Relaxed structures: MgZn3O4

One point defect at a time was put into MgZn3O4: Zn-on-Mg antisite; Mg-on-Zn antisite (site 1 of 2); Zn vacancy (site 2 of 2). The perfect cell has 32 atoms. Its lattice was held, and the atoms relaxed.

MgZn3O4 (Amm2), relaxed in r2SCAN (VASP):
{"group": "Amm2", "cell": {"a": 3.23, "b": 6.452, "c": 9.087}, "sites": [["Mg", "2b", 0.5, 0, 0.9993], ["O", "2a", 0, 0, 0.3745], ["O", "2a", 0, 0, 0.8776], ["O", "4e", 0.5, 0.2482, 0.1241], ["Zn", "2b", 0.5, 0, 0.5004], ["Zn", "4d", 0, 0.2474, 0.75]]}

A neutral Zn-on-Mg antisite in MgZn3O4 (Amm2), 32-atom cell, relaxed in r2SCAN (VASP):
{"group": "Cmm2", "cell": {"a": 6.46, "b": 12.905, "c": 9.087}, "sites": [["Mg", "2a", 0, 0, 0.9992], ["Mg", "4e", 0, 0.25, 0.5008], ["O", "4c", 0.25, 0.25, 0.1256], ["O", "4c", 0.25, 0.25, 0.6223], ["O", "4d", 0.2479, 0, 0.1235], ["O", "4d", 0.2499, 0, 0.6254], ["O", "4e", 0, 0.1243, 0.8757], ["O", "4e", 0, 0.126, 0.3759], ["O", "4e", 0, 0.3741, 0.3761], ["O", "4e", 0, 0.3748, 0.8749], ["Zn", "2a", 0, 0, 0.4993], ["Zn", "2b", 0, 0.5, 0.0007], ["Zn", "2b", 0, 0.5, 0.4997], ["Zn", "4e", 0, 0.2499, 0.0002], ["Zn", "8f", 0.2495, 0.1261, 0.7498], ["Zn", "8f", 0.2496, 0.376, 0.2503]]}

A neutral Zn-on-Mg antisite in MgZn3O4 (Amm2), 32-atom cell, relaxed in PBEsol (VASP):
{"group": "Cmm2", "cell": {"a": 6.471, "b": 12.903, "c": 9.079}, "sites": [["Mg", "2a", 0, 0, 0.9996], ["Mg", "4e", 0, 0.2499, 0.5014], ["O", "4c", 0.25, 0.25, 0.1252], ["O", "4c", 0.25, 0.25, 0.6234], ["O", "4d", 0.2487, 0, 0.124], ["O", "4d", 0.2497, 0, 0.6249], ["O", "4e", 0, 0.1247, 0.8753], ["O", "4e", 0, 0.1258, 0.3752], ["O", "4e", 0, 0.3743, 0.3758], ["O", "4e", 0, 0.3752, 0.8747], ["Zn", "2a", 0, 0, 0.4987], ["Zn", "2b", 0, 0.5, 0.0012], ["Zn", "2b", 0, 0.5, 0.4994], ["Zn", "4e", 0, 0.2501, 0.9999], ["Zn", "8f", 0.2492, 0.3759, 0.2503], ["Zn", "8f", 0.2494, 0.1259, 0.75]]}

A neutral Mg-on-Zn antisite (site 1 of 2) in MgZn3O4 (Amm2), 32-atom cell, relaxed in r2SCAN (VASP):
32
Lattice="0 0 -6.4604 -6.4523 0 3.2302 0 9.0869 0" pbc="T T T"
Mg -0.01 0.004 -4.848
O -1.621 3.417 -4.846
O -1.608 7.957 -4.844
Zn -3.228 9.085 -4.839
O -6.437 1.118 -3.23
O 0 1.113 -3.23
O -3.24 1.152 -3.23
Mg -4.855 2.272 -3.23
Zn -1.599 2.269 -3.23
O -3.228 5.653 -3.23
Zn -4.823 6.815 -3.23
Zn -1.632 6.812 -3.23
Mg -0.01 0.004 -1.612
O -4.821 3.407 -1.629
O -1.621 3.417 -1.614
Zn -6.441 4.537 -1.611
Mg -3.225 4.552 -1.61
O -4.855 7.961 -1.617
O -1.608 7.957 -1.616
Zn -3.228 9.085 -1.621
O -3.227 1.139 0
Zn -4.856 2.283 0
Zn -1.593 2.265 0
O -6.451 5.684 0
O -3.228 5.66 0
O 0 5.682 0
Zn -4.823 6.821 0
Zn -1.629 6.815 0
O -4.821 3.407 1.629
Zn -6.441 4.537 1.611
Mg -3.225 4.552 1.61
O -4.855 7.961 1.617

A neutral Mg-on-Zn antisite (site 1 of 2) in MgZn3O4 (Amm2), 32-atom cell, relaxed in PBEsol (VASP):
32
Lattice="0 0 -6.471 -6.4514 0 3.2355 0 9.079 0" pbc="T T T"
Mg -0.011 0.006 -4.854
O -1.619 3.408 -4.855
O -1.61 7.944 -4.851
Zn -3.227 9.074 -4.849
O -6.44 1.118 -3.236
O -3.234 1.143 -3.236
Mg -4.854 2.271 -3.236
Zn -1.598 2.267 -3.236
O -3.228 5.654 -3.236
O 0 5.677 -3.236
Zn -4.824 6.81 -3.236
Zn -1.632 6.806 -3.236
Mg -0.011 0.006 -1.617
O -4.822 3.406 -1.628
O -1.619 3.408 -1.616
Zn -6.443 4.531 -1.613
Mg -3.223 4.555 -1.61
O -4.852 7.95 -1.619
O -1.61 7.944 -1.62
Zn -3.227 9.074 -1.622
O -6.449 1.12 0
O -3.228 1.136 0
Zn -4.854 2.286 0
Zn -1.594 2.261 0
O -3.226 5.667 0
O 0 5.673 0
Zn -4.824 6.817 0
Zn -1.626 6.811 0
O -4.822 3.406 1.628
Zn -6.443 4.531 1.613
Mg -3.223 4.555 1.61
O -4.852 7.95 1.619

A neutral Zn vacancy (site 2 of 2) in MgZn3O4 (Amm2), 32-atom cell, spin-polarized, relaxed in r2SCAN (VASP):
{"group": "Cmm2", "cell": {"a": 6.46, "b": 12.905, "c": 9.087}, "sites": [["Mg", "2a", 0, 0, 0.9995], ["Mg", "2b", 0, 0.5, 0.0023], ["Mg", "4e", 0, 0.2499, 0.5027], ["O", "4c", 0.25, 0.25, 0.1234], ["O", "4c", 0.25, 0.25, 0.6248], ["O", "4d", 0.2208, 0, 0.637], ["O", "4d", 0.2484, 0, 0.1217], ["O", "4e", 0, 0.1256, 0.3742], ["O", "4e", 0, 0.1265, 0.8786], ["O", "4e", 0, 0.3617, 0.3614], ["O", "4e", 0, 0.3767, 0.8756], ["Zn", "2a", 0, 0, 0.4943], ["Zn", "4e", 0, 0.2513, 0.0001], ["Zn", "8f", 0.2492, 0.3769, 0.2508], ["Zn", "8f", 0.2497, 0.1262, 0.7506]]}

A neutral Zn vacancy (site 2 of 2) in MgZn3O4 (Amm2), 32-atom cell, spin-polarized, relaxed in PBEsol (VASP):
{"group": "Cmm2", "cell": {"a": 6.471, "b": 12.903, "c": 9.079}, "sites": [["Mg", "2a", 0, 0, 0.9997], ["Mg", "2b", 0, 0.5, 0.0027], ["Mg", "4e", 0, 0.2498, 0.5029], ["O", "4c", 0.25, 0.25, 0.1227], ["O", "4c", 0.25, 0.25, 0.6257], ["O", "4d", 0.2248, 0, 0.6364], ["O", "4d", 0.2482, 0, 0.1224], ["O", "4e", 0, 0.1246, 0.3741], ["O", "4e", 0, 0.1267, 0.8776], ["O", "4e", 0, 0.361, 0.3603], ["O", "4e", 0, 0.3761, 0.8755], ["Zn", "2a", 0, 0, 0.4975], ["Zn", "4e", 0, 0.251, 0.9999], ["Zn", "8f", 0.2487, 0.377, 0.2515], ["Zn", "8f", 0.2498, 0.3745, 0.75]]}
